Relaxed structures: Co3AgCu2

Films of Co3AgCu2 with (11-20) faces were cut to different thicknesses. Each has the bulk's composition, and bare surfaces. The in-plane lattice was held at the bulk's, and all atoms relaxed.

The (11-20) surface of Co3AgCu2 (P3m1), 3.8 Å film, spin-polarized, relaxed in r2SCAN:
18
Lattice="12.8 0 0 0 4.4599 0 0 0 15.5587" pbc="T T F"
Ag 12.781 2.299 6.258
Cu 4.337 0.759 6.594
Cu 6.443 2.218 6.586
Co 10.421 0.643 6.68
Co 8.513 3.669 6.686
Co 2.302 3.792 6.719
Cu 6.397 0.006 7.779
Ag 12.764 0.071 7.779
Co 8.503 1.424 7.779
Co 2.256 1.561 7.779
Co 10.484 2.898 7.779
Cu 4.402 2.962 7.779
Co 2.302 3.792 8.839
Co 10.421 0.643 8.879
Co 8.513 3.669 8.873
Cu 4.337 0.759 8.965
Cu 6.443 2.218 8.972
Ag 12.781 2.299 9.3

The (11-20) surface of Co3AgCu2 (P3m1), 3.8 Å film, spin-polarized, relaxed in PBEsol:
18
Lattice="12.5748 0 0 0 4.4319 0 0 0 15.5587" pbc="T T F"
Ag 12.549 2.255 6.282
Cu 4.229 0.751 6.588
Cu 6.349 2.196 6.579
Co 10.264 0.672 6.677
Co 2.253 3.732 6.724
Co 8.372 3.694 6.691
Cu 6.274 0.005 7.779
Ag 12.539 0.043 7.779
Co 8.368 1.427 7.779
Co 2.197 1.527 7.779
Cu 4.323 2.925 7.779
Co 10.302 2.929 7.779
Co 2.253 3.732 8.835
Co 10.264 0.672 8.881
Co 8.372 3.694 8.868
Cu 4.229 0.751 8.971
Cu 6.349 2.196 8.98
Ag 12.549 2.255 9.277

The (11-20) surface of Co3AgCu2 (P3m1), 5.1 Å film, spin-polarized, relaxed in r2SCAN:
24
Lattice="12.8 0 0 0 4.4599 0 0 0 16.8381" pbc="T T F"
Ag 12.749 2.258 6.176
Cu 4.323 0.804 6.65
Co 10.411 0.655 6.741
Cu 6.435 2.227 6.66
Co 2.33 3.746 6.737
Co 8.53 3.649 6.768
Ag 12.787 0.025 7.636
Cu 6.405 0.012 7.711
Co 10.483 2.905 7.741
Cu 4.387 3.007 7.735
Co 8.498 1.431 7.757
Co 2.262 1.58 7.779
Co 10.483 0.675 9.097
Cu 4.387 0.777 9.103
Cu 6.405 2.242 9.127
Co 8.498 3.661 9.081
Co 2.262 3.81 9.059
Ag 12.787 2.255 9.202
Co 8.53 1.419 10.07
Co 2.33 1.516 10.101
Co 10.411 2.885 10.097
Cu 4.323 3.034 10.188
Cu 6.435 4.457 10.178
Ag 12.749 0.028 10.663

The (11-20) surface of Co3AgCu2 (P3m1), 5.1 Å film, spin-polarized, relaxed in PBEsol:
24
Lattice="12.5748 0 0 0 4.4319 0 0 0 16.8381" pbc="T T F"
Ag 12.527 2.265 6.207
Cu 4.241 0.74 6.642
Cu 6.343 2.203 6.636
Co 10.25 0.679 6.749
Co 2.247 3.716 6.815
Co 8.384 3.683 6.762
Cu 6.299 0.006 7.728
Ag 12.547 0.052 7.663
Co 2.213 1.541 7.747
Cu 4.298 2.929 7.732
Co 10.306 2.894 7.738
Co 8.369 1.451 7.766
Cu 4.298 0.713 9.106
Co 10.306 0.678 9.1
Cu 6.299 2.222 9.11
Co 8.369 3.667 9.072
Co 2.213 3.757 9.091
Ag 12.547 2.268 9.175
Co 2.247 1.5 10.023
Co 8.384 1.467 10.076
Co 10.25 2.895 10.089
Cu 4.241 2.956 10.196
Cu 6.343 4.419 10.202
Ag 12.527 0.049 10.631

The (11-20) surface of Co3AgCu2 (P3m1), 6.4 Å film, spin-polarized, relaxed in r2SCAN:
30
Lattice="12.8 0 0 0 4.4599 0 0 0 18.1175" pbc="T T F"
Ag 12.691 2.284 6.094
Cu 4.346 0.79 6.645
Cu 6.436 2.214 6.645
Co 10.395 0.694 6.734
Co 2.359 3.72 6.738
Co 8.518 3.632 6.772
Ag 12.799 0.044 7.548
Cu 6.413 0.009 7.772
Co 8.503 1.434 7.82
Co 2.261 1.542 7.811
Co 10.468 2.931 7.778
Cu 4.392 2.991 7.782
Co 10.48 0.653 9.059
Cu 4.36 0.77 9.059
Cu 6.424 2.249 9.059
Ag 12.77 2.269 9.059
Co 8.522 3.678 9.059
Co 2.287 3.79 9.059
Cu 6.413 0.009 10.345
Co 8.503 1.434 10.298
Co 2.261 1.542 10.306
Co 10.468 2.931 10.34
Cu 4.392 2.991 10.336
Ag 12.799 0.044 10.569
Co 8.518 3.632 11.346
Co 10.395 0.694 11.383
Co 2.359 3.72 11.379
Cu 4.346 0.79 11.472
Cu 6.436 2.214 11.473
Ag 12.691 2.284 12.024

The (11-20) surface of Co3AgCu2 (P3m1), 6.4 Å film, spin-polarized, relaxed in PBEsol:
30
Lattice="12.5748 0 0 0 4.4319 0 0 0 18.1175" pbc="T T F"
Ag 12.488 2.279 6.143
Cu 4.247 0.728 6.641
Cu 6.354 2.189 6.631
Co 10.225 0.704 6.728
Co 2.259 3.685 6.811
Co 8.37 3.698 6.761
Ag 12.545 0.06 7.582
Cu 6.302 0.002 7.785
Co 2.225 1.504 7.824
Co 8.38 1.458 7.818
Cu 4.312 2.918 7.774
Co 10.28 2.93 7.789
Cu 4.262 0.712 9.059
Co 10.31 0.704 9.059
Cu 6.325 2.217 9.059
Ag 12.556 2.272 9.059
Co 2.238 3.714 9.059
Co 8.393 3.686 9.059
Cu 6.302 0.002 10.332
Co 2.225 1.504 10.293
Co 8.38 1.458 10.299
Cu 4.312 2.918 10.343
Co 10.28 2.93 10.329
Ag 12.545 0.06 10.536
Co 2.259 3.685 11.306
Co 10.225 0.704 11.39
Co 8.37 3.698 11.357
Cu 4.247 0.728 11.476
Cu 6.354 2.189 11.487
Ag 12.488 2.279 11.975

The (11-20) surface of Co3AgCu2 (P3m1), 7.7 Å film, spin-polarized, relaxed in r2SCAN (doubtful: the cells may differ in a second way, such as a distortion that only some of them made, so their differences needn't come from the stated change):
36
Lattice="12.8 0 0 0 4.4599 0 0 0 19.3968" pbc="T T F"
Ag 12.32 2.39 5.971
Cu 4.366 0.767 6.663
Cu 6.443 2.19 6.674
Co 10.397 0.649 6.774
Co 8.502 3.636 6.788
Co 2.395 3.709 6.769
Ag 0.058 0.126 7.412
Co 8.502 1.4 7.831
Co 10.431 2.9 7.793
Cu 4.421 2.972 7.796
Cu 6.424 4.452 7.783
Co 2.321 1.508 7.879
Ag 0 2.335 8.946
Co 10.492 0.659 9.108
Cu 4.397 0.754 9.101
Cu 6.461 2.245 9.108
Co 8.561 3.673 9.119
Co 2.31 3.775 9.096
Cu 6.461 0.015 10.289
Co 8.561 1.443 10.278
Co 2.31 1.545 10.3
Co 10.492 2.889 10.288
Cu 4.397 2.984 10.296
Ag 0 0.105 10.451
Co 2.321 3.738 11.518
Cu 4.421 0.742 11.601
Co 10.431 0.67 11.604
Cu 6.424 2.222 11.614
Co 8.502 3.63 11.566
Ag 0.058 2.356 11.985
Co 8.502 1.406 12.609
Co 2.395 1.479 12.628
Co 10.397 2.879 12.623
Cu 4.366 2.997 12.734
Cu 6.443 4.419 12.723
Ag 12.32 0.161 13.425

The (11-20) surface of Co3AgCu2 (P3m1), 7.7 Å film, spin-polarized, relaxed in PBEsol:
36
Lattice="12.5748 0 0 0 4.4319 0 0 0 19.3968" pbc="T T F"
Ag 12.476 2.284 6.101
Cu 4.252 0.713 6.667
Cu 6.345 2.187 6.662
Co 10.214 0.711 6.755
Co 8.351 3.695 6.803
Co 2.26 3.673 6.868
Ag 12.539 0.065 7.526
Cu 6.298 0 7.801
Co 2.233 1.492 7.806
Co 8.368 1.45 7.837
Cu 4.314 2.909 7.794
Co 10.275 2.938 7.776
Ag 12.56 2.274 8.977
Cu 4.271 0.719 9.091
Co 10.295 0.71 9.092
Cu 6.334 2.224 9.101
Co 2.241 3.719 9.137
Co 8.41 3.691 9.101
Cu 6.334 0.008 10.296
Co 2.241 1.504 10.26
Co 8.41 1.475 10.296
Cu 4.271 2.935 10.306
Co 10.295 2.926 10.305
Ag 12.56 0.058 10.419
Cu 4.314 0.693 11.603
Co 10.275 0.722 11.621
Cu 6.298 2.216 11.596
Co 2.233 3.708 11.591
Co 8.368 3.666 11.56
Ag 12.539 2.281 11.87
Co 2.26 1.457 12.529
Co 8.351 1.479 12.594
Co 10.214 2.927 12.642
Cu 4.252 2.929 12.73
Cu 6.345 4.402 12.735
Ag 12.476 0.068 13.295
